Relaxed structures: TiN

The outermost plane of Ti on both faces of a (110) film of TiN was replaced by Cr, Hf or Ta. The film has 12 atoms in its cell. They relaxed, at the in-plane lattice that an earlier step gave it.

A (110) film of TiN, about 9 Å thick, relaxed in PBE (VASP):
12
Lattice="3.0046 0 0 0 4.2492 0 0 0 20.5116" pbc="T T F"
N 1.502 2.125 6.532
Ti 1.502 0 6.676
Ti 0 2.125 7.904
N 0 0 7.987
Ti 1.502 0 9.484
N 1.502 2.125 9.513
N 0 0 10.999
Ti 0 2.125 11.028
N 1.502 2.125 12.525
Ti 1.502 0 12.608
Ti 0 2.125 13.835
N 0 0 13.98

A (110) film of TiN, about 9 Å thick, with Cr for the outermost Ti, spin-polarized, relaxed in PBE (VASP):
12
Lattice="3.0046 0 0 0 4.2492 0 0 0 20.4477" pbc="T T F"
N 1.502 2.125 6.542
Cr 1.502 0 6.8
Ti 0 2.125 7.795
N 0 0 7.949
Ti 1.502 0 9.457
N 1.502 2.125 9.506
N 0 0 10.942
Ti 0 2.125 10.991
N 1.502 2.125 12.498
Ti 1.502 0 12.653
Cr 0 2.125 13.648
N 0 0 13.906

A (110) film of TiN, about 9 Å thick, with Hf for the outermost Ti, relaxed in PBE (VASP):
12
Lattice="3.0046 0 0 0 4.2492 0 0 0 20.4477" pbc="T T F"
Hf 1.502 0 6.377
N 1.502 2.125 6.522
N 0 0 7.935
Ti 0 2.125 7.934
Ti 1.502 0 9.462
N 1.502 2.125 9.476
N 0 0 10.972
Ti 0 2.125 10.986
Ti 1.502 0 12.514
N 1.502 2.125 12.512
N 0 0 13.926
Hf 0 2.125 14.071

A (110) film of TiN, about 9 Å thick, with Ta for the outermost Ti, spin-polarized, relaxed in PBE (VASP):
12
Lattice="3.0046 0 0 0 4.2492 0 0 0 20.4477" pbc="T T F"
N 1.502 2.125 6.409
Ta 1.502 0 6.542
Ti 0 2.125 7.897
N 0 0 7.97
Ti 1.502 0 9.446
N 1.502 2.125 9.489
N 0 0 10.959
Ti 0 2.125 11.002
N 1.502 2.125 12.478
Ti 1.502 0 12.551
Ta 0 2.125 13.905
N 0 0 14.039
